Computed properties of Mg3Gd2Ni2 (Cmmm)

The starting structure is a calculated one from the Open Quantum Materials Database.

Method
We optimised the atoms and lattice with plane-wave PBEsol in our DFT code, keeping the symmetry. We then ran the hybrid HSE06 (our DFT code) on the result. For comparison we relaxed it with the machine-learned potential PET-OMat-S.

Computing times, on virtual CPUs of a shared Intel Xeon server
Method | k-points | One run
PBEsol (our DFT code) | 11×10×10 | 97 s on 6 CPUs
r2SCAN (VASP) | 11×10×10 | not given
HSE06 (our DFT code) | 10×10×10 | 2.7 min on 16 CPUs
HISS (our DFT code) | 10×10×10 | 3.2 min on 16 CPUs
PET-OMat-S | n/a | under 1 s on 1 CPU
One run is the wall time to compute the 7-atom cell from scratch, at fixed geometry with those k-points, plus any analysis of its bands, orbitals and charges, which differs between methods.

PBEsol: Without U the 4f levels lie too near the Fermi level. HSE06: An open 4f shell can settle in one of several states, which need not be the lowest. HSE06 tends to make a metal's bands too wide and its moments too large, so a GGA is often nearer to measurement. Bulk Mg3Gd2Ni2 was computed with parallel spins. At its relaxed geometry under PBEsol, the lower of two antiparallel starts ends within 15 meV per magnetic atom, so the true order is left open.

Structure
The crystal is orthorhombic (Cmmm). Its primitive cell in JSON:
{"lattice_angstrom": [[0.0, 0.0, -3.6642], [-3.8704, 0.0, 0.0], [-1.9352, 10.4673, 0.0]], "species": ["Mg", "Mg", "Mg", "Ni", "Ni", "Gd", "Gd"], "fractional": [[0.0, 0.0, 0.0], [0.5, 0.5803, 0.8394], [0.5, 0.4197, 0.1606], [0.5, 0.7132, 0.5737], [0.5, 0.2868, 0.4263], [0.0, 0.8227, 0.3545], [0.0, 0.1773, 0.6455]]}

Stability
At 0 K, PBEsol finds no imaginary vibration at the zone centre.

Properties
Property | Method and value
Formation energy (eV/atom) | PBEsol gives −0.261, PET-OMat-S gives −0.260
Spin moment per atom (μB) | PBEsol gives 2.05, HSE06 gives 2.09
Volume per atom (Å³) | PBEsol gives 21.21, PET-OMat-S gives 22.07
Bulk modulus (GPa) | PET-OMat-S gives 50

It has no band gap in PBEsol. It has none in HSE06 or HISS either.